Crystal record: BaLaCuO4 (I4mm)

The starting structure is a calculated one from the Alexandria database (agm005058668).

Method
Structure relaxed by r2SCAN in our DFT code. Also run on that structure: RPA@r2SCAN (VASP). Relaxed separately: the hybrid HSE06 (our DFT code) and PBEsol (our DFT code).

Computing times, on virtual CPUs of a shared AMD EPYC server
Method | k-points | One run
r2SCAN (our DFT code) | 10×10×10 | 98 s on 1 CPU
PBEsol (our DFT code) | 10×10×10 | 67 s on 1 CPU
r2SCAN+D4 (our DFT code) | 10×10×10 | 57 s on 1 CPU
OFR2 (VASP) | 10×10×10 | not given
HSE06 (our DFT code) | 8×8×8 | 70 s on 6 CPUs
RPA@r2SCAN (VASP) | n/a | not given
One run is the wall time to compute the 7-atom cell from scratch, at fixed geometry with those k-points, plus any analysis of its bands, orbitals and charges, which differs between methods. The RPA's time for a cell covers about twenty starts of its program, on the primitive cell and several k-meshes, which count as one run.

The RPA's numerical error is about 5 meV per atom in a crystal with a clear gap and 15 in one without, or at times three times that, so it doesn't resolve smaller differences. HSE06 tends to make a metal's bands too wide and its moments too large, so a GGA is often nearer to measurement. The density of states is a broadened average over interpolated bands, and can be 20% or more from the value at the Fermi level itself.

Structure
{"space_group": "I4mm (No. 107)", "abc_angstrom": [3.91, 3.91, 12.836], "angles": [90, 90, 90], "sites": [["O", "2a", 0, 0, 0.5332], ["O", "2a", 0, 0, 0.1997], ["O", "4b", 0, 0.5, 0.3463], ["Cu", "2a", 0, 0, 0.3555], ["Ba", "2a", 0, 0, 0.9997], ["La", "2a", 0, 0, 0.72]]}

Properties
Formation energy (eV/atom): r2SCAN gives −2.410, HSE06 gives −2.108, PBEsol gives −2.260, RPA@r2SCAN gives −2.357
Volume per atom (Å³): r2SCAN gives 14.01, HSE06 gives 14.08, PBEsol gives 13.67
Bulk modulus (GPa): HSE06 gives 111, PBEsol gives 135
Density of states at E_F (states/eV per atom): r2SCAN gives 0.27, HSE06 gives 0.29, PBEsol gives 0.26
Shear modulus (GPa): PBEsol gives 58
Debye temperature from elasticity (K): PBEsol gives 400

It has no band gap in r2SCAN, and the states at the Fermi level are mainly O p and Cu d. It has none in HSE06 either. The hybrid HSE12s+SOC in our DFT code has no result, as it relaxes the parent to another structure. The hybrid HSE12s in the program VASP has no result, as it failed a test of convergence.

Stability
At 0 K, r2SCAN finds no imaginary vibration at the zone centre.